Relaxed structures: TaW2MoAs6

One point defect at a time was put into TaW2MoAs6: Ta-on-As antisite (next to 1 As, 1 Mo, 2 Ta and 1 W); W-on-As antisite (next to 1 Mo and 3 W); W vacancy (8-fold site). The perfect cell has 30 atoms. Its lattice was held, and the atoms relaxed.

TaW2MoAs6 (Cm), relaxed in r2SCAN:
{"group": "Cm", "cell": {"a": 13.318, "b": 3.341, "c": 9.638, "beta": 124.13}, "sites": [["As", "2a", 0.0886, 0.5, 0.3127], ["As", "2a", 0.1059, 0, 0.6319], ["As", "2a", 0.1234, 0, 0.0459], ["As", "2a", 0.3736, 0.5, 0.9496], ["As", "2a", 0.397, 0.5, 0.373], ["As", "2a", 0.4136, 0, 0.6887], ["Mo", "2a", 0.1478, 0.5, 0.8659], ["Ta", "2a", 0.3479, 0, 0.1304], ["W", "2a", 0.2507, 0, 0.3756], ["W", "2a", 0.2516, 0.5, 0.6262]]}

TaW2MoAs6 (Cm), relaxed in PBEsol:
{"group": "Cm", "cell": {"a": 13.262, "b": 3.276, "c": 9.585, "beta": 123.95}, "sites": [["As", "2a", 0.0854, 0.5, 0.3118], ["As", "2a", 0.1059, 0, 0.632], ["As", "2a", 0.1211, 0, 0.0467], ["As", "2a", 0.3756, 0.5, 0.9484], ["As", "2a", 0.3974, 0.5, 0.3739], ["As", "2a", 0.4167, 0, 0.6896], ["Mo", "2a", 0.1488, 0.5, 0.8659], ["Ta", "2a", 0.3467, 0, 0.1301], ["W", "2a", 0.2501, 0, 0.3752], ["W", "2a", 0.2523, 0.5, 0.6264]]}

A neutral Ta-on-As antisite (next to 1 As, 1 Mo, 2 Ta and 1 W) in TaW2MoAs6 (Cm), 30-atom cell, relaxed in r2SCAN:
30
Lattice="6.659 -5.0114 0.0252 -6.659 -5.0114 -0.0252 -1.2216 5.0114 -7.9828" pbc="T T T"
As 0.177 -1.734 -7.584
As -6.479 -0.14 -7.594
As 0.102 1.613 -7.647
Ta 2.691 -1.571 -6.988
Ta -3.993 -0.017 -6.977
Ta -4.065 -3.359 -6.906
As -1.777 -3.405 -5.522
As 4.895 -1.678 -5.45
As -1.764 -0.034 -5.529
As 2.008 -3.331 -5.041
As -4.636 -1.684 -5.005
W 0.036 -1.725 -4.964
As 2.01 -0.056 -4.978
W 0.034 1.641 -4.991
W 0.065 -5.043 -4.922
W -1.298 -6.757 -2.959
W -1.273 -3.415 -2.988
As 3.361 -3.37 -2.951
W -1.383 -0.008 -3.017
As -3.26 -5.062 -2.943
As -3.26 -1.718 -2.924
As -6.026 -3.342 -2.631
As 0.545 -5.06 -2.448
As 0.451 -1.677 -2.424
Mo -4 -3.385 -1.106
Mo 2.675 -1.744 -1.061
Mo 2.786 -5.056 -0.988
Ta -0.708 -9.157 -0.567
As -1.473 -6.674 -0.405
As -1.448 -3.295 -0.406

A neutral Ta-on-As antisite (next to 1 As, 1 Mo, 2 Ta and 1 W) in TaW2MoAs6 (Cm), 30-atom cell, relaxed in PBEsol:
30
Lattice="6.6308 -4.9136 0.0385 -6.6308 -4.9136 -0.0385 -1.2326 4.9136 -7.9584" pbc="T T T"
As 0.131 -1.7 -7.55
As -6.48 -0.149 -7.555
As 0.062 1.58 -7.617
Ta 2.672 -1.522 -6.965
Ta -3.995 -0.013 -6.955
Ta -4.061 -3.277 -6.893
As -1.805 -3.337 -5.521
As -1.794 -0.027 -5.531
As 4.84 -1.632 -5.436
As 2.004 -3.252 -5.019
W 0.026 -1.687 -4.95
As -4.621 -1.648 -4.987
As 1.992 -0.047 -4.95
W 0.023 1.612 -4.982
W 0.061 -4.936 -4.903
W -1.271 -3.343 -2.981
W -1.377 -0.023 -3.024
W -1.293 -6.617 -2.949
As -3.255 -4.963 -2.944
As 3.337 -3.307 -2.935
As -3.261 -1.693 -2.923
As -5.995 -3.284 -2.622
As 0.569 -4.96 -2.423
As 0.475 -1.639 -2.393
Mo -3.988 -3.333 -1.108
Mo 2.678 -1.7 -1.062
Mo 2.766 -4.966 -0.998
Ta 5.884 -4.145 -0.516
As -1.422 -6.535 -0.407
As -1.414 -3.22 -0.422

A neutral W-on-As antisite (next to 1 Mo and 3 W) in TaW2MoAs6 (Cm), 30-atom cell, relaxed in r2SCAN:
30
Lattice="6.659 -5.0114 0.0252 -6.659 -5.0114 -0.0252 -1.2216 5.0114 -7.9828" pbc="T T T"
As -6.485 0 -7.655
As 0.211 -1.668 -7.645
As 0.211 1.668 -7.645
Ta -3.916 -3.356 -6.991
Ta 2.743 -1.655 -6.965
Ta -3.97 0 -6.964
As -1.695 -3.349 -5.564
As 4.964 -1.662 -5.539
As -1.743 0 -5.511
As 2.041 -3.337 -5.02
As -4.618 -1.675 -5.045
W 0.092 -1.664 -5.011
As 2.052 0 -5.032
W 0.092 1.664 -5.011
W 0.069 -5.011 -4.862
W -1.249 -6.613 -3.042
As -3.275 -5.011 -2.989
W -1.249 -3.41 -3.042
As 3.425 -3.337 -2.966
As -3.234 -1.674 -2.992
W -1.269 0 -3.022
As -6.108 -3.319 -2.566
As 0.551 -1.692 -2.541
W 0.153 -5.011 -1.419
Mo 2.81 -5.011 -1.114
Mo -3.975 -3.344 -1.137
Mo 2.684 -1.667 -1.111
As -1.492 -6.711 -0.471
As -1.492 -3.312 -0.471
As 5.348 -5.011 -0.399

A neutral W-on-As antisite (next to 1 Mo and 3 W) in TaW2MoAs6 (Cm), 30-atom cell, relaxed in PBEsol:
30
Lattice="6.6308 -4.9136 0.0385 -6.6308 -4.9136 -0.0385 -1.2326 4.9136 -7.9584" pbc="T T T"
As 0.167 -1.633 -7.605
As -6.502 0 -7.624
As 0.167 1.633 -7.605
Ta -3.925 -3.29 -6.965
Ta 2.706 -1.623 -6.926
Ta -3.98 0 -6.945
As -1.737 -3.282 -5.554
As 4.893 -1.631 -5.516
As -1.78 0 -5.512
As 2.024 -3.271 -4.989
As -4.607 -1.643 -5.027
W 0.073 -1.63 -4.997
As 2.034 0 -4.994
W 0.073 1.63 -4.997
W 0.058 -4.914 -4.865
W -1.25 -6.501 -3.039
As -3.264 -4.914 -2.979
W -1.25 -3.326 -3.039
As -3.225 -1.644 -2.988
W -1.266 0 -3.011
As 3.406 -3.27 -2.949
As -6.054 -3.254 -2.561
As 0.576 -1.659 -2.522
W 0.198 -4.914 -1.456
Mo 2.826 -4.914 -1.098
Mo -3.954 -3.278 -1.141
Mo 2.676 -1.635 -1.103
As -1.465 -6.584 -0.486
As -1.465 -3.243 -0.486
As 5.359 -4.914 -0.396

A neutral W vacancy (8-fold site) in TaW2MoAs6 (Cm), 30-atom cell, relaxed in r2SCAN:
29
Lattice="6.659 -5.0114 0.0252 -6.659 -5.0114 -0.0252 -1.2216 5.0114 -7.9828" pbc="T T T"
As -6.459 0 -7.701
As 0.206 -1.667 -7.603
As 0.206 1.667 -7.603
Ta -3.959 0 -6.959
Ta -3.916 -3.356 -6.908
Ta 2.743 -1.655 -6.883
As -1.775 0 -5.484
As -1.668 -3.29 -5.44
As 4.991 -1.721 -5.415
As 1.949 -3.374 -5.053
As -4.71 -1.637 -5.079
W 0.096 -1.589 -4.977
As 2.088 0 -4.964
W 0.096 1.589 -4.977
W -1.308 -6.728 -2.977
As -3.187 -5.011 -2.96
As 3.355 -3.375 -2.981
W -1.308 -3.295 -2.977
As -3.304 -1.637 -3.006
W -1.295 0 -2.984
As -6.106 -3.347 -2.509
As 0.553 -1.665 -2.484
As 0.447 -5.011 -2.398
Mo 2.651 -5.011 -1.111
Mo -3.938 -3.313 -1.101
Mo 2.721 -1.698 -1.076
As -1.394 -6.713 -0.38
As 5.223 -5.011 -0.39
As -1.394 -3.31 -0.38

A neutral W vacancy (8-fold site) in TaW2MoAs6 (Cm), 30-atom cell, relaxed in PBEsol:
29
Lattice="6.6308 -4.9136 0.0385 -6.6308 -4.9136 -0.0385 -1.2326 4.9136 -7.9584" pbc="T T T"
As 0.152 -1.634 -7.566
As -6.478 0 -7.649
As 0.152 1.634 -7.566
Ta -3.959 0 -6.958
Ta -3.932 -3.287 -6.894
Ta 2.698 -1.627 -6.856
As -1.811 0 -5.479
As -1.69 -3.264 -5.447
As 4.941 -1.649 -5.408
As -4.735 -1.578 -5.06
As 1.896 -3.335 -5.022
W 0.078 -1.559 -4.959
W 0.078 1.559 -4.959
As 2.071 0 -4.929
W -1.292 -6.597 -2.974
As -3.179 -4.914 -2.95
As 3.333 -3.303 -2.972
W -1.292 -3.23 -2.974
As -3.298 -1.61 -3.01
W -1.296 0 -2.974
As -6.051 -3.287 -2.502
As 0.58 -1.627 -2.464
As 0.485 -4.914 -2.393
Mo 2.661 -4.914 -1.09
Mo -3.908 -3.25 -1.105
Mo 2.723 -1.664 -1.066
As -1.35 -6.588 -0.399
As 5.227 -4.914 -0.387
As -1.35 -3.239 -0.399
